Hexagonal Hf3CuAl3Si2 from first principles

Hf3CuAl3Si2 was modelled from Hf3IrAl3Si2 (P-62m) by replacing Ir by Cu.

How was it computed?
Structure relaxed by r2SCAN in our DFT code. Also run on that structure: the hybrid HSE06 (our DFT code). Relaxed separately: PBEsol (our DFT code) and the machine-learned potential MACE-MPA-0.

Computing times, on virtual CPUs of a shared AMD EPYC server
Method | k-points | One run
r2SCAN (our DFT code) | 6×6×8 | 69 s on 1 CPU
PBEsol (our DFT code) | 6×6×8 | 37 s on 1 CPU
TPSS (VASP) | 6×6×8 | not given
SCAN+rVV10 (VASP) | 6×6×8 | not given
HSE06 (our DFT code) | 6×6×8 | 67 s on 6 CPUs
HISS (our DFT code) | 6×6×8 | 58 s on 6 CPUs
MACE-MPA-0 | n/a | under 1 s on 1 CPU
One run is the wall time to compute the 9-atom cell from scratch, at fixed geometry with those k-points, plus any analysis of its bands, orbitals and charges, which differs between methods.

HSE06 tends to make a metal's bands too wide and its moments too large, so a GGA is often nearer to measurement. The density of states is a broadened average over interpolated bands, and can be 20% or more from the value at the Fermi level itself.

Where are the atoms?
The crystal is hexagonal (P-62m). Its primitive cell in fractional coordinates:
a, b, c = 6.687, 6.687, 3.741 Å; α, β, γ = 90°, 90°, 120°
Al 0.7526 0 0.5
Al 0.2474 0.2474 0.5
Al 0 0.7526 0.5
Si 0.3333 0.6667 0.5
Si 0.6667 0.3333 0.5
Hf 0.3959 0 0
Hf 0.6041 0.6041 0
Hf 0 0.3959 0
Cu 0 0 0

What does the calculation predict?
Formation energy (eV/atom): r2SCAN gives −0.572, PBEsol gives −0.577, MACE-MPA-0 gives −0.554
Volume per atom (Å³): r2SCAN gives 16.10, PBEsol gives 15.92, MACE-MPA-0 gives 16.24
Bulk modulus (GPa): PBEsol gives 141, MACE-MPA-0 gives 148
Density of states at E_F (states/eV per atom): r2SCAN gives 0.29, HSE06 gives 0.21, PBEsol gives 0.34
Shear modulus (GPa): PBEsol gives 80, MACE-MPA-0 gives 72
Debye temperature from elasticity (K): PBEsol gives 402, MACE-MPA-0 gives 386
Highest phonon at Γ (cm⁻¹): PBEsol gives 380, MACE-MPA-0 gives 363

It has no band gap in r2SCAN, and the states at the Fermi level are mainly Hf d. It has none in HSE06 or HISS either.

What is known of its stability?
At 0 K, r2SCAN finds no imaginary vibration in a supercell of 108 atoms.